NbTi2MoS8 (P-6m2)

NbTi2MoS8 was built from NbW2MoS8 (P-6m2; itself made from MoS2 by substitution) by replacing W by Ti.

Method
Structure relaxed by PBE+D3(BJ) in the program VASP. Also run on that structure: MS2 (VASP).

Computing times, on virtual CPUs of a shared server
Method | k-points | One run
PBE+D3(BJ) (VASP) | 11×11×1 | 2.8 min on 2 CPUs
MS2 (VASP) | 11×11×1 | 34 min on 2 CPUs
One run is the wall time to compute the 12-atom cell from scratch, at fixed geometry with those k-points, plus any analysis of its bands, orbitals and charges, which differs between methods.

The density of states is a broadened average over interpolated bands, and can be 20% or more from the value at the Fermi level itself. The formation energy's elemental references include the S8 molecule.

Properties
Property | Method and value
Formation energy (eV/atom) | PBE+D3(BJ) gives −1.161
Volume per atom (Å³) | PBE+D3(BJ) gives 18.06
Density of states within 0.4 eV of E_F (states/eV per atom) | PBE+D3(BJ) gives 0.40, MS2 gives 0.35

It has no band gap in PBE+D3(BJ), and the states at the Fermi level are mainly Nb d, Ti d and S p. The tight-binding model GFN1-xTB disagrees on the density of states within 0.4 eV of E_F, giving 0.64 states/eV per atom.

Structure
data_NbTi2MoS8
_symmetry_space_group_name_H-M 'P-6m2'
_symmetry_Int_Tables_number 187
_cell_length_a 3.262
_cell_length_b 3.262
_cell_length_c 23.518
_cell_angle_alpha 90
_cell_angle_beta 90
_cell_angle_gamma 120
loop_
_atom_site_label
_atom_site_fract_x
_atom_site_fract_y
_atom_site_fract_z
S1 0.6667 0.3333 0.1859
S2 0.3333 0.6667 0.067
S3 0.6667 0.3333 0.3144
S4 0.3333 0.6667 0.4351
Nb1 0.6667 0.3333 0
Mo1 0.6667 0.3333 0.5
Ti1 0.3333 0.6667 0.2498